Relaxed structures: Hf2CoAuSn2

In Hf2CoAuSn2, one Co atom in 4 was replaced by Fe, Ni or Pt. All runs used one cell of 24 atoms, in which the atoms and the lattice relaxed.

Fe substituting for Co in Hf2CoAuSn2 (R3m), 1 in 4, relaxed in PBEsol (VASP):
{"group": "R3m", "cell": {"a": 8.783, "c": 21.543}, "sites": [["Au", "3a", 0, 0, 0.3762], ["Au", "9b", 0.1667, 0.3334, 0.7096], ["Co", "9b", 0.0004, 0.5002, 0.8727], ["Fe", "3a", 0, 0, 0.8737], ["Hf", "3a", 0, 0, 0.2438], ["Hf", "3a", 0, 0, 0.759], ["Hf", "9b", 0.0001, 0.5, 0.7581], ["Hf", "9b", 0.1667, 0.3334, 0.5768], ["Sn", "3a", 0, 0, 0.5064], ["Sn", "3a", 0, 0, 0.992], ["Sn", "9b", 0.0004, 0.5002, 0.9925], ["Sn", "9b", 0.001, 0.5005, 0.5066]]}

Ni substituting for Co in Hf2CoAuSn2 (R3m), 1 in 4, spin-polarized, relaxed in PBEsol (VASP):
{"group": "R3m", "cell": {"a": 8.782, "c": 21.516}, "sites": [["Au", "3a", 0, 0, 0.6239], ["Au", "9b", 0.167, 0.3339, 0.9573], ["Co", "9b", 0.0012, 0.5006, 0.127], ["Hf", "3a", 0, 0, 0.2438], ["Hf", "3a", 0, 0, 0.7557], ["Hf", "9b", 0.0005, 0.5002, 0.2423], ["Hf", "9b", 0.1685, 0.337, 0.089], ["Ni", "3a", 0, 0, 0.1267], ["Sn", "3a", 0, 0, 0.0067], ["Sn", "3a", 0, 0, 0.4942], ["Sn", "9b", 0.0011, 0.5006, 0.4935], ["Sn", "9b", 0.1672, 0.3345, 0.3405]]}

Pt substituting for Co in Hf2CoAuSn2 (R3m), 1 in 4, spin-polarized, relaxed in PBEsol (VASP):
{"group": "R3m", "cell": {"a": 8.834, "c": 21.621}, "sites": [["Au", "3a", 0, 0, 0.3764], ["Au", "9b", 0.0011, 0.5005, 0.3759], ["Co", "9b", 0.1677, 0.3354, 0.2064], ["Hf", "3a", 0, 0, 0.2453], ["Hf", "3a", 0, 0, 0.752], ["Hf", "9b", 0.0088, 0.5044, 0.2449], ["Hf", "9b", 0.1668, 0.3337, 0.091], ["Pt", "3a", 0, 0, 0.8731], ["Sn", "3a", 0, 0, 0.5056], ["Sn", "3a", 0, 0, 0.9979], ["Sn", "9b", 0.0015, 0.5008, 0.9927], ["Sn", "9b", 0.1721, 0.3442, 0.839]]}
